Monoclinic Ta2IrNi8 from first principles

Ta2IrNi8 was modelled from V2RhNi8 (C2/m) by replacing V by Ta, then replacing Rh by Ir.

How was it computed?
Our DFT code relaxed the cell in r2SCAN, with our DFT code's soft PAW datasets, plane waves to 500 eV, Gaussian smearing of 0.1 eV. That geometry also served for the hybrid HSE06 (our DFT code). A copy was also relaxed with PBEsol (our DFT code).

Computing times, on virtual CPUs of a shared AMD EPYC server
Method | k-points | One run
r2SCAN (our DFT code) | 9×6×9 | 96 s on 2 CPUs
r2SCAN (VASP) | 9×6×9 | not given
PBEsol (our DFT code) | 9×6×9 | 1.8 min on 1 CPU
r2SCAN+rVV10 (our DFT code) | 9×6×9 | 95 s on 2 CPUs
HSE06 (our DFT code) | 9×6×9 | 3.1 min on 16 CPUs
One run is the wall time to compute the 11-atom cell from scratch, at fixed geometry with those k-points, plus any analysis of its bands, orbitals and charges, which differs between methods.

The properties listed below are for a state with no moment on Ni. HSE06 tends to make a metal's bands too wide and its moments too large, so a GGA is often nearer to measurement. The density of states is a broadened average over interpolated bands, and can be 20% or more from the value at the Fermi level itself. The k-mesh alone can make changes of about 3% in the density of states, so its trend here is hardly resolved.

Where are the atoms?
The crystal is monoclinic (C2/m). Its primitive cell in extended XYZ format, in Å:
11
Lattice="0.9658 -3.5054 0.0002 1.3174 0.3632 5.4978 -6.8563 -0.0032 0.0019" pbc="T T T"
Ta -3.522 -0.97 4.462
Ta -1.051 -2.175 1.038
Ni -0.509 -0.14 2.534
Ni -4.065 -3.005 2.965
Ni -1.12 -0.308 4.921
Ni -3.453 -2.837 0.579
Ni -2.998 -0.826 1.993
Ni -1.575 -2.32 3.507
Ni -5.38 -1.482 1.533
Ni 0.807 -1.663 3.967
Ir 0 0 0

What does the calculation predict?
Property | Method and value
Formation energy (eV/atom) | r2SCAN gives −0.233, PBEsol gives −0.275
Volume per atom (Å³) | r2SCAN gives 12.01, PBEsol gives 11.91
Bulk modulus (GPa) | PBEsol gives 248
Density of states within 0.4 eV of E_F (states/eV per atom) | r2SCAN gives 0.97, HSE06 gives 0.58, PBEsol gives 1.02

It has no band gap in r2SCAN, and the states at the Fermi level are mainly Ni d. It has none in HSE06 either.

What is known of its stability?
At 0 K, PBEsol finds no imaginary vibration at the zone centre.